Crystal record: Au3VS3Se (R3m)

This crystal was derived from Ag3VS3Se (R3m) by replacing Ag by Au.

How was it computed?
We optimised the atoms and lattice with plane-wave HSE06 in our DFT code, keeping the symmetry. For comparison we relaxed it with r2SCAN (our DFT code), r2SCAN+SOC (our DFT code) and LDA+U (VASP; U = 3.25 eV on V d).

Computing times, on virtual CPUs of a shared AMD EPYC server
Method | k-points | One run
HSE06 (our DFT code) | 4×4×4 | 89 s on 2 CPUs
r2SCAN (our DFT code) | 4×4×4 | 38 s on 1 CPU
LDA+U (VASP) | 4×4×4 | not given
r2SCAN+SOC (our DFT code) | 4×4×4 | 46 s on 2 CPUs
DSH (VASP) | 2×2×2 | not given
PBEsol+DMFT (w2dynamics) | 6×6×6 | not given
One run is the wall time to compute the 8-atom cell from scratch, at fixed geometry with those k-points, plus any analysis of its bands, orbitals and charges, which differs between methods. One run of DSH (VASP) leaves out the run for its permittivity. DMFT's k-points and times are for primitive cells, which can have fewer atoms, and one run covers its bands and all the iterations of its loop.

The formation energy's elemental references include the S8 molecule.

Where are the atoms?
The crystal is trigonal (R3m). Its primitive cell in POSCAR format:
Au3VS3Se
1.0
4.229 2.4416 3.3401
-4.229 2.4416 3.3401
0 -4.8832 3.3401
S V Se Au
3 1 1 3
Direct
0.95 0.3803 0.95
0.95 0.95 0.3803
0.3803 0.95 0.95
0.1685 0.1685 0.1685
0.4095 0.4095 0.4095
0.1674 0.6683 0.1674
0.1674 0.1674 0.6683
0.6683 0.1674 0.1674

What is known of its stability?
At 0 K, HSE06 finds no imaginary vibration at the zone centre, though the machine-learned potential MACE-MPA-0 finds a vibration that is very soft or unstable.

What does the calculation predict?
Property | HSE06 | r2SCAN | r2SCAN+SOC | LDA+U
Band gap (eV) | 1.37 | 0.67 | 0.64 | 0.49
Formation energy (eV/atom) | −0.329 | −0.318 | −0.323 | n/a
Volume per atom (Å³) | 25.87 | 25.36 | 25.07 | 23.95
Harmonic-mean electron mass (m_e) | n/a | 1.775 | n/a | 0.587
Harmonic-mean hole mass (m_e) | n/a | 0.49 | 0.53 | 0.51
Highest TO phonon at Γ (cm⁻¹) | 385 | 368 | n/a | 374

In HSE06 the gap is indirect. The hybrid DSH in the program VASP disagrees on the band gap, giving 1.73 eV. Dynamical mean-field theory (PBEsol+DMFT in w2dynamics; U = 4.9 eV and J = 0.64 eV on V d; a static U of 3 eV on S p and 3 eV on Se p) describes the paramagnet at 600 K. Such results depend on U and J, and a gap is typically 0.6 eV off. The paramagnet is an insulator, whose states are 1% V d just below the gap and 65% just above. It has a gap of about 0.3 eV and no large unscreened d moment.